Relaxed structures: Zr3S2Se2Te2

The S and Se atoms of Zr3S2Se2Te2 were arranged in different patterns on the sites that they share. All patterns used one cell of 18 atoms with 8 of these sites, and the atoms and the lattice relaxed.

Zr3S2Se2Te2 (P3m1), P3m1 order with 33% unlike pairs, relaxed in r2SCAN+D3(BJ) (VASP):
{"group": "P3m1", "cell": {"a": 3.803, "c": 18.898}, "sites": [["S", "1a", 0, 0, 0.0783], ["S", "1a", 0, 0, 0.4155], ["Se", "1c", "2/3", "1/3", 0.5747], ["Se", "1c", "2/3", "1/3", 0.9226], ["Te", "1a", 0, 0, 0.7549], ["Te", "1c", "2/3", "1/3", 0.2457], ["Zr", "1b", "1/3", "2/3", 0.0066], ["Zr", "1b", "1/3", "2/3", 0.3469], ["Zr", "1b", "1/3", "2/3", 0.6547]]}

Zr3S2Se2Te2 (P3m1), P3m1 order with 33% unlike pairs, relaxed in rev-vdW-DF2 (VASP):
{"group": "P3m1", "cell": {"a": 3.775, "c": 18.831}, "sites": [["S", "1a", 0, 0, 0.08], ["S", "1a", 0, 0, 0.4168], ["Se", "1c", "2/3", "1/3", 0.5732], ["Se", "1c", "2/3", "1/3", 0.9205], ["Te", "1a", 0, 0, 0.7575], ["Te", "1c", "2/3", "1/3", 0.2435], ["Zr", "1b", "1/3", "2/3", 0.0066], ["Zr", "1b", "1/3", "2/3", 0.3467], ["Zr", "1b", "1/3", "2/3", 0.6552]]}

Zr3S2Se2Te2 (P-3m1), P-3m1 order with 17% unlike pairs, relaxed in rev-vdW-DF2 (VASP):
{"group": "P-3m1", "cell": {"a": 3.774, "c": 37.644}, "sites": [["S", "2d", "1/3", "2/3", 0.2106], ["S", "2d", "1/3", "2/3", 0.5375], ["Se", "2d", "1/3", "2/3", 0.0424], ["Se", "2d", "1/3", "2/3", 0.7111], ["Te", "2d", "1/3", "2/3", 0.3811], ["Te", "2d", "1/3", "2/3", 0.8761], ["Zr", "1a", 0, 0, 0], ["Zr", "1b", 0, 0, 0.5], ["Zr", "2c", 0, 0, 0.1755], ["Zr", "2c", 0, 0, 0.3299]]}

Zr3S2Se2Te2 (P3m1), P3m1 order with 17% unlike pairs, relaxed in r2SCAN+D3(BJ) (VASP):
{"group": "P3m1", "cell": {"a": 3.801, "c": 37.801}, "sites": [["S", "1a", 0, 0, 0.2908], ["S", "1a", 0, 0, 0.4593], ["S", "1a", 0, 0, 0.9645], ["S", "1c", "2/3", "1/3", 0.0377], ["Se", "1a", 0, 0, 0.791], ["Se", "1c", "2/3", "1/3", 0.2111], ["Se", "1c", "2/3", "1/3", 0.5372], ["Se", "1c", "2/3", "1/3", 0.711], ["Te", "1a", 0, 0, 0.121], ["Te", "1a", 0, 0, 0.6209], ["Te", "1c", "2/3", "1/3", 0.3757], ["Te", "1c", "2/3", "1/3", 0.8811], ["Zr", "1b", "1/3", "2/3", 0.0011], ["Zr", "1b", "1/3", "2/3", 0.1711], ["Zr", "1b", "1/3", "2/3", 0.3251], ["Zr", "1b", "1/3", "2/3", 0.4952], ["Zr", "1b", "1/3", "2/3", 0.671], ["Zr", "1b", "1/3", "2/3", 0.831]]}

Zr3S2Se2Te2 (P3m1), P3m1 order with 17% unlike pairs, relaxed in rev-vdW-DF2 (VASP):
{"group": "P3m1", "cell": {"a": 3.77, "c": 37.68}, "sites": [["S", "1a", 0, 0, 0.2902], ["S", "1a", 0, 0, 0.4584], ["S", "1a", 0, 0, 0.9635], ["S", "1c", "2/3", "1/3", 0.0386], ["Se", "1a", 0, 0, 0.7899], ["Se", "1c", "2/3", "1/3", 0.2121], ["Se", "1c", "2/3", "1/3", 0.5382], ["Se", "1c", "2/3", "1/3", 0.7119], ["Te", "1a", 0, 0, 0.1198], ["Te", "1a", 0, 0, 0.6196], ["Te", "1c", "2/3", "1/3", 0.3769], ["Te", "1c", "2/3", "1/3", 0.8822], ["Zr", "1b", "1/3", "2/3", 0.001], ["Zr", "1b", "1/3", "2/3", 0.1711], ["Zr", "1b", "1/3", "2/3", 0.3253], ["Zr", "1b", "1/3", "2/3", 0.4951], ["Zr", "1b", "1/3", "2/3", 0.6708], ["Zr", "1b", "1/3", "2/3", 0.831]]}

Zr3S2Se2Te2 (P-3m1), P-3m1 order with 0% unlike pairs, relaxed in r2SCAN+D3(BJ) (VASP):
{"group": "P-3m1", "cell": {"a": 3.808, "c": 18.858}, "sites": [["S", "2d", "1/3", "2/3", 0.5791], ["Se", "2d", "1/3", "2/3", 0.9172], ["Te", "2d", "1/3", "2/3", 0.2511], ["Zr", "1a", 0, 0, 0], ["Zr", "2c", 0, 0, 0.3523]]}

Zr3S2Se2Te2 (P-3m1), P-3m1 order with 0% unlike pairs, relaxed in rev-vdW-DF2 (VASP):
{"group": "P-3m1", "cell": {"a": 3.783, "c": 18.781}, "sites": [["S", "2d", "1/3", "2/3", 0.9218], ["Se", "2d", "1/3", "2/3", 0.5848], ["Te", "2d", "1/3", "2/3", 0.2515], ["Zr", "1b", 0, 0, 0.5], ["Zr", "2c", 0, 0, 0.1482]]}
